Computed properties of Ba2Zn2PBiO (Cm)

Ba2Zn2PBiO was modelled from Ba2Zn2PAsO (Cm) by replacing As by Bi.

The geometry is from HSE06 (VASP, 520 eV cutoff) under symmetry constraints. Single-point runs followed with SCAN (VASP). Values from r2SCAN (VASP) follow a separate relaxation.

Computing times, on virtual CPUs of a shared Intel Xeon server
Method | k-points | One run
HSE06 (VASP) | 4×4×2 | 9.3 min on 16 CPUs
r2SCAN (VASP) | 7×7×4 | 3.9 min on 12 CPUs
SCAN (VASP) | 7×7×4 | 10 min on 6 CPUs
sX-LDA (VASP) | 4×4×2 | 13 min on 16 CPUs
One run is the wall time to compute the 7-atom cell from scratch, at fixed geometry with those k-points, plus any analysis of its bands, orbitals and charges, which differs between methods. Semilocal runs correct the energies, forces and stresses of HSE06 (VASP) and sX-LDA (VASP) for a coarse k-mesh, and a single run's time leaves them out.

Spin-orbit coupling is left out of the properties listed below, though the crystal holds Bi. The formation energy's elemental references include orthorhombic P. The HSE06 k-mesh is coarse, which can put its gap about 0.05 eV off.

The crystal is monoclinic (Cm). Its primitive cell in JSON:
{"lattice_angstrom": [[6.2544, -2.1156, -0.0204], [6.2544, 2.1156, -0.0204], [-4.1272, 0.0, 6.503]], "species": ["O", "P", "Zn", "Zn", "Bi", "Ba", "Ba"], "fractional": [[0.5416, 0.5416, 0.2734], [0.7428, 0.7428, 0.0293], [0.3533, 0.3533, 0.1855], [0.7289, 0.7289, 0.3427], [0.3639, 0.3639, 0.5785], [0.0062, 0.0062, 0.0244], [0.0915, 0.0915, 0.5773]]}

Property | Method and value
Band gap (eV) | HSE06 gives 0.80, r2SCAN gives 0.48, SCAN gives 0.36
Formation energy (eV/atom) | HSE06 gives −1.166, r2SCAN gives −1.239
Volume per atom (Å³) | HSE06 gives 24.53, r2SCAN gives 24.47
Harmonic-mean electron mass (m_e) | HSE06 gives 0.257, r2SCAN gives 0.255

In HSE06 the gap is direct; the valence edge is mainly Bi p; the conduction edge is mainly Zn s and Ba d. LDA in the program GPAW disagrees on the band gap, giving 0.08 eV. PBEsol in the program VASP disagrees on the band gap, giving 0.10 eV. The machine-learned potential SevenNet-0+D3(BJ) has no result, as it relaxes the crystal to another structure.